Computed properties of Sr2Lu2AgAuS6 (Amm2)

Sr2Lu2AgAuS6 was modelled from SrYCuS3 (Cmcm) by replacing Cu by Au, then replacing Y by Lu, then replacing 50% of the Au by Ag in an ordered pattern.

Structure relaxed by r2SCAN in our DFT code. Relaxed separately: the hybrid HSE06 (our DFT code) and PBEsol (our DFT code).

Computing times, on virtual CPUs of a shared AMD EPYC server
Method | k-points | One run
r2SCAN (our DFT code) | 7×7×3 | 2.1 min on 1 CPU
PBEsol (our DFT code) | 7×7×3 | 67 s on 1 CPU
MS0 (VASP) | 7×7×3 | not given
r2SCAN+D4 (our DFT code) | 7×7×3 | 71 s on 1 CPU
DD-RSH-CAM (our DFT code) | 4×4×2 | 92 s on 2 CPUs
HSE06 (our DFT code) | 4×4×2 | 76 s on 2 CPUs
One run is the wall time to compute the 12-atom cell from scratch, at fixed geometry with those k-points, plus any analysis of its bands, orbitals and charges, which differs between methods. One run of DD-RSH-CAM (our DFT code) leaves out the run for its permittivity. Semilocal runs correct the energies, forces and stresses of HSE06 (our DFT code) for a coarse k-mesh, and a single run's time leaves them out.

The formation energy's elemental references include the S8 molecule. The HSE06 k-mesh is coarse, which can put its gap about 0.05 eV off.

The crystal is orthorhombic (Amm2). Its primitive cell in fractional coordinates:
a, b, c = 6.904, 6.904, 10.184 Å; α, β, γ = 90°, 90°, 146.44°
S 0.0839 0.9161 0.25
S 0.9155 0.0845 0.75
S 0.6362 0.3638 0.5465
S 0.3613 0.6387 0.4495
S 0.3613 0.6387 0.0505
S 0.6362 0.3638 0.9535
Ag 0.4685 0.5315 0.25
Au 0.5412 0.4588 0.75
Sr 0.7494 0.2506 0.25
Sr 0.2504 0.7496 0.75
Lu 0.998 0.002 0.9977
Lu 0.998 0.002 0.5023

Band gap (eV): r2SCAN gives 2.17, HSE06 gives 2.71, PBEsol gives 1.60
Formation energy (eV/atom): r2SCAN gives −1.791, HSE06 gives −1.707, PBEsol gives −1.601
Volume per atom (Å³): r2SCAN gives 22.36, HSE06 gives 22.47, PBEsol gives 21.44
Bulk modulus (GPa): PBEsol gives 61
Harmonic-mean electron mass (m_e): r2SCAN gives 0.700, HSE06 gives 0.653, PBEsol gives 0.730
Harmonic-mean hole mass (m_e): r2SCAN gives 0.66, HSE06 gives 0.60, PBEsol gives 0.51

In r2SCAN the gap is indirect; the valence edge is mainly S p.

At 0 K, r2SCAN finds a vibration that is very soft or unstable.